Relaxed structures: MgPbSSe

In MgPbSSe, every Mg atom was replaced by Be or Ca. Each began in the structure of MgPbSSe, and the atoms and the lattice relaxed within its symmetry.

MgPbSSe (R3m), relaxed in PBEsol (VASP):
{"group": "R3m", "cell": {"a": 3.984, "c": 19.993}, "sites": [["Mg", "3a", 0, 0, 0.5047], ["Pb", "3a", 0, 0, 0.9979], ["S", "3a", 0, 0, 0.2367], ["Se", "3a", 0, 0, 0.7606]]}

BePbSSe (R3m), relaxed in r2SCAN (VASP):
{"group": "R3m", "cell": {"a": 3.648, "c": 27.043}, "sites": [["Be", "3a", 0, 0, 0.4638], ["Pb", "3a", 0, 0, 0.9864], ["S", "3a", 0, 0, 0.7938], ["Se", "3a", 0, 0, 0.2559]]}
